Relaxed structures: W2GeSi3

Films of W2GeSi3 with (001) faces were cut to different thicknesses. Each has the bulk's composition, and bare surfaces. Indices refer to the conventional cell of the ordered crystal (Imma). On the tetragonal axes of the simpler crystal in which Si and Ge aren't told apart, (001) is of the type {001}. The in-plane lattice was held at the bulk's, and all atoms relaxed.

The (001) surface of W2GeSi3 (Imma), 4.0 Å film, relaxed in PBE (VASP):
12
Lattice="4.6077 0 0 0 9.2285 0 0 0 15.6689" pbc="T T F"
Si 0 6.921 6.448
Ge 0 2.307 6.49
Si 2.304 0.293 6.651
Si 2.304 4.321 6.651
W 2.304 6.921 7.37
W 0 0 7.834
W 0 4.614 7.834
W 2.304 2.307 8.299
Si 2.304 4.907 9.018
Si 2.304 8.936 9.018
Si 0 2.307 9.221
Ge 0 6.921 9.179

The (001) surface of W2GeSi3 (Imma), 8.0 Å film, relaxed in PBE (VASP):
24
Lattice="4.6077 0 0 0 9.2285 0 0 0 19.6525" pbc="T T F"
Ge 0 2.307 6.218
Si 0 6.921 6.467
Si 2.304 0.067 6.713
Si 2.304 4.548 6.713
W 2.304 6.921 7.614
W 0 0.031 7.927
W 2.304 2.307 7.898
W 0 4.583 7.927
Si 0 2.307 9.12
Ge 0 6.921 9.109
Si 2.304 0.044 9.196
Si 2.304 4.571 9.196
Si 0 0.044 10.457
Si 2.304 2.307 10.532
Si 0 4.571 10.457
Ge 2.304 6.921 10.543
W 2.304 0.031 11.726
W 2.304 4.583 11.726
W 0 2.307 11.754
W 0 6.921 12.038
Si 0 0.067 12.94
Si 0 4.548 12.94
Si 2.304 6.921 13.185
Ge 2.304 2.307 13.434

The (001) surface of W2GeSi3 (Imma), 12.0 Å film, relaxed in PBE (VASP):
36
Lattice="4.6077 0 0 0 9.2285 0 0 0 23.6361" pbc="T T F"
Ge 0 2.307 6.209
Si 0 6.921 6.436
Si 2.304 0.053 6.71
Si 2.304 4.562 6.71
W 2.304 6.921 7.71
W 0 0.038 7.903
W 2.304 2.307 7.901
W 0 4.576 7.903
Si 0 2.307 9.116
Ge 0 6.921 9.092
Si 2.304 0.033 9.176
Si 2.304 4.581 9.176
Si 0 0.038 10.495
Si 2.304 2.307 10.482
Si 0 4.576 10.495
Ge 2.304 6.921 10.482
W 2.304 0 11.818
W 0 2.307 11.781
W 2.304 4.614 11.818
W 0 6.921 11.855
Si 0 4.652 13.141
Si 0 9.19 13.141
Ge 2.304 2.307 13.154
Si 2.304 6.921 13.154
Ge 0 2.307 14.544
Si 2.304 4.647 14.46
Si 0 6.921 14.52
Si 2.304 9.195 14.46
W 0 4.652 15.734
W 2.304 6.921 15.735
W 0 9.19 15.734
W 2.304 2.307 15.926
Si 2.304 4.667 16.926
Si 2.304 9.176 16.926
Si 0 2.307 17.2
Ge 0 6.921 17.427
